Relaxed structures: CrP4

In CrP4, a fraction x of the Cr atoms was replaced by Ti. Every composition used one cell of 10 atoms with 2 of these sites, and the atoms and the lattice relaxed.

CrP4 (C2/c), relaxed in r2SCAN (our DFT code):
{"group": "C2/c", "cell": {"a": 5.18, "b": 10.713, "c": 5.726, "beta": 110.52}, "sites": [["Cr", "4e", 0, 0.061, 0.75], ["P", "8f", 0.2265, 0.2802, 0.3093], ["P", "8f", 0.2276, 0.4116, 0.8231]]}

CrP4 (C2/c), relaxed in MS0 (VASP):
{"group": "C2/c", "cell": {"a": 5.181, "b": 10.715, "c": 5.728, "beta": 110.86}, "sites": [["Cr", "4e", 0, 0.0612, 0.75], ["P", "8f", 0.2257, 0.2792, 0.3105], ["P", "8f", 0.2261, 0.4098, 0.8215]]}

CrP4 (C2/c), relaxed in HSE06 (our DFT code):
{"group": "C2/c", "cell": {"a": 5.151, "b": 10.641, "c": 5.658, "beta": 110.52}, "sites": [["Cr", "4e", 0, 0.0592, 0.75], ["P", "8f", 0.2266, 0.282, 0.309], ["P", "8f", 0.2279, 0.4098, 0.8238]]}

TiCrP8 (C2), spin-polarized, relaxed in PBEsol (our DFT code):
{"group": "C2", "cell": {"a": 5.237, "b": 10.912, "c": 5.82, "beta": 110.83}, "sites": [["Cr", "2a", 0, 0.9355, 0], ["P", "4c", 0.2221, 0.4063, 0.5854], ["P", "4c", 0.2227, 0.7244, 0.5626], ["P", "4c", 0.2268, 0.5901, 0.0675], ["P", "4c", 0.2294, 0.2823, 0.059], ["Ti", "2b", 0, 0.0582, 0.5]]}

TiCrP8 (C2), spin-polarized, relaxed in MS0 (VASP) (doubtful):
{"group": "C2", "cell": {"a": 5.287, "b": 11.079, "c": 6.043, "beta": 111.98}, "sites": [["Cr", "2a", 0, 0.9299, 0], ["P", "4c", 0.2213, 0.7311, 0.5663], ["P", "4c", 0.2217, 0.4089, 0.5724], ["P", "4c", 0.2245, 0.5887, 0.0631], ["P", "4c", 0.2262, 0.2736, 0.0625], ["Ti", "2b", 0, 0.0652, 0.5]]}

TiP4 (C2/c), relaxed in PBEsol (our DFT code):
{"group": "C2/c", "cell": {"a": 5.322, "b": 11.249, "c": 5.965, "beta": 111.28}, "sites": [["P", "8f", 0.2224, 0.4041, 0.8237], ["P", "8f", 0.2235, 0.2768, 0.312], ["Ti", "4e", 0, 0.0601, 0.75]]}

TiP4 (C2/c), relaxed in MS0 (VASP):
{"group": "C2/c", "cell": {"a": 5.36, "b": 11.337, "c": 6.116, "beta": 112.27}, "sites": [["P", "8f", 0.2214, 0.4062, 0.8176], ["P", "8f", 0.2217, 0.2709, 0.3152], ["Ti", "4e", 0, 0.0645, 0.75]]}

TiP4 (C2/c), relaxed in HSE06 (our DFT code):
{"group": "C2/c", "cell": {"a": 5.341, "b": 11.268, "c": 6.038, "beta": 111.88}, "sites": [["P", "8f", 0.2225, 0.274, 0.3135], ["P", "8f", 0.2228, 0.4058, 0.8212], ["Ti", "4e", 0, 0.0618, 0.75]]}
